Relaxed structures: Ge2SbGaTe5

One point defect at a time was put into Ge2SbGaTe5: Te-on-Ga antisite; Ge-on-Te antisite (next to 3 Sb). The perfect cell has 36 atoms. Its lattice was held, and the atoms relaxed.

A neutral Ge-on-Te antisite (next to 3 Sb) in Ge2SbGaTe5 (P3m1), 36-atom cell, relaxed in rev-vdW-DF2 (VASP):
36
Lattice="8.3896 0 0 -4.1948 7.2656 0 0 0 16.7687" pbc="T T T"
Ge 2.058 1.231 1.571
Ge 6.282 1.151 1.789
Ge 0.045 4.879 1.789
Ge 4.139 4.873 1.769
Te 0.027 2.404 3.337
Te 4.202 2.402 3.337
Te -2.079 6.054 3.337
Te 2.118 6.04 3.367
Sb 6.27 3.643 5.36
Sb 0.12 0.09 5.701
Sb 4.038 0.088 5.693
Sb 2.077 3.48 5.701
Te 6.28 1.237 7.236
Te -0.031 4.837 7.236
Te 4.209 4.833 7.228
Ge 2.08 1.218 7.359
Te -0.038 2.441 9.941
Te 4.096 2.416 9.884
Te -2.144 6.138 9.884
Te 2.069 6.068 9.978
Ga 6.175 3.698 11.217
Ga 4.125 0.038 11.353
Ga 8.351 0.047 11.389
Ga 2.035 3.639 11.389
Te 2.142 1.182 13.177
Te 6.322 1.18 13.183
Te 0.039 4.829 13.183
Te 4.249 4.809 13.165
Ge 2.047 6.081 14.842
Ge -0.045 2.445 14.942
Ge 4.221 2.446 14.966
Ge -2.108 6.016 14.966
Te -2.058 3.607 16.605
Te 2.134 3.604 16.606
Te -4.154 7.245 16.606
Te 0.039 7.241 16.607
